Crystal record: Si7C2Ge5 (C2)

The starting structure is that of SiGe (F-43m), with 2/7 of the Ge replaced by C in one ordered arrangement.

Method
The geometry is from r2SCAN (our DFT code, 500 eV cutoff) under symmetry constraints. Values from PBEsol (our DFT code) follow a separate relaxation.

Computing times, on virtual CPUs of a shared AMD EPYC server
Method | k-points | One run
r2SCAN (our DFT code) | 5×5×3 | 84 s on 1 CPU
r2SCAN (GPAW) | 5×5×3 | not given
PBEsol (our DFT code) | 5×5×3 | 52 s on 1 CPU
MS2 (GPAW) | 5×5×3 | not given
SCAN+rVV10 (VASP) | 5×5×3 | not given
HSE06 (VASP) | 3×3×2 | not given
One run is the wall time to compute the 14-atom cell from scratch, at fixed geometry with those k-points, plus any analysis of its bands, orbitals and charges, which differs between methods. Semilocal runs correct the energies, forces and stresses of HSE06 (VASP) for a coarse k-mesh, and a single run's time leaves them out.

The formation energy's elemental references include diamond-cubic C. The hardness isn't simulated, but is estimated as 0.151 times the shear modulus, by Teter's empirical rule. In tests on known covalent crystals, that was typically within 20% of the measured hardness, and at times 50% off. It leaves out the hardening of real samples by alloying, dopants and other defects.

Properties
Formation energy (eV/atom): r2SCAN gives 0.096, PBEsol gives 0.093
Bulk modulus (GPa): PBEsol gives 106
Vickers hardness estimate (GPa): PBEsol gives 11.2
Shear modulus (GPa): PBEsol gives 74

The machine-learned potential MACE-MPA-0+D3(BJ) disagrees on the Vickers hardness estimate, giving 4.8 GPa. The tight-binding model GFN1-xTB disagrees on the Vickers hardness estimate, giving 8.1 GPa.

Stability
At 0 K, PBEsol finds no imaginary vibration at the zone centre. In r2SCAN it is unstable against its elements.

Structure
The crystal is monoclinic (C2). Its primitive cell in POSCAR format:
Si7C2Ge5
1.0
5.7764 -2.6075 -0.0351
5.7764 2.6075 -0.0351
-1.2045 0 8.0829
C Si Ge
2 7 5
Direct
0.7578 0.1106 0.7978
0.8894 0.2422 0.2022
0.0971 0.0126 0.7319
0.7448 0.5234 0.3905
0.2227 0.1714 0.1579
0.8286 0.7773 0.8421
0.4766 0.2552 0.6095
0.9874 0.9029 0.2681
0.6337 0.3663 0
0.0336 0.3912 0.6412
0.6088 0.9664 0.3588
0.1815 0.5358 0.0592
0.3239 0.6761 0.5
0.4642 0.8185 0.9408